La12AgAu2Zn6Al3 (C2)

La12AgAu2Zn6Al3 was derived from La4AgZn2Al (R-3m) by rearranging the Al and Ag atoms into a pattern of space group C2/m, then replacing 66.7% of the Ag by Au in an ordered pattern.

r2SCAN: meta-GGA DFT (our DFT code), gave the structure
HSE06: hybrid DFT (our DFT code), at the r2SCAN geometry
PBEsol: plane-wave DFT (our DFT code), relaxed for itself

Computing times, on virtual CPUs of a shared AMD EPYC server
Method | k-points | One run
r2SCAN (our DFT code) | 4×4×4 | 2.6 min on 4 CPUs
r2SCAN (VASP) | 4×4×4 | not given
PBEsol (our DFT code) | 4×4×4 | 2.9 min on 4 CPUs
r2SCAN+SOC (our DFT code) | 4×4×4 | 3.4 min on 8 CPUs
HSE06 (our DFT code) | 4×4×4 | 2.5 min on 16 CPUs
One run is the wall time to compute the 24-atom cell from scratch, at fixed geometry with those k-points, plus any analysis of its bands, orbitals and charges, which differs between methods.

HSE06 tends to make a metal's bands too wide and its moments too large, so a GGA is often nearer to measurement. The density of states is a broadened average over interpolated bands, and can be 20% or more from the value at the Fermi level itself. A review of the runs doubts the formation energy and volume per atom from PET-OMAD-S, as this method may have relaxed the cell to another structure than the given one.

data_La12AgAu2Zn6Al3
_symmetry_space_group_name_H-M 'C2'
_symmetry_Int_Tables_number 5
_cell_length_a 9.24
_cell_length_b 16.071
_cell_length_c 9.234
_cell_angle_alpha 90
_cell_angle_beta 109.08
_cell_angle_gamma 90
loop_
_atom_site_label
_atom_site_fract_x
_atom_site_fract_y
_atom_site_fract_z
Al1 0 0.5014 0.5
Al2 0 0.833 0.5
Au1 0 0.1675 0.5
Zn1 0.2711 0.1632 0.2531
Zn2 0.2461 0.4987 0.2516
Zn3 0.2365 0.8384 0.254
Ag1 0 0.9977 0
Au2 0 0.3337 0
Al3 0 0.6657 0
La1 0.3665 0.1671 0.6217
La2 0.1229 0.0014 0.376
La3 0.1216 0.3325 0.3723
La4 0.3755 0.9987 0.1236
La5 0.3704 0.3316 0.1224
La6 0.1239 0.1689 0.8732

Property | Method and value
Formation energy (eV/atom) | r2SCAN gives −0.421, PBEsol gives −0.361
Volume per atom (Å³) | r2SCAN gives 27.00, PBEsol gives 25.71
Density of states within 0.4 eV of E_F (states/eV per atom) | r2SCAN gives 0.84, HSE06 gives 0.72, PBEsol gives 0.89

It has no band gap in r2SCAN. It has none in HSE06 either.

At 0 K, the machine-learned potential PET-OMAD-S finds a vibration that is very soft or unstable.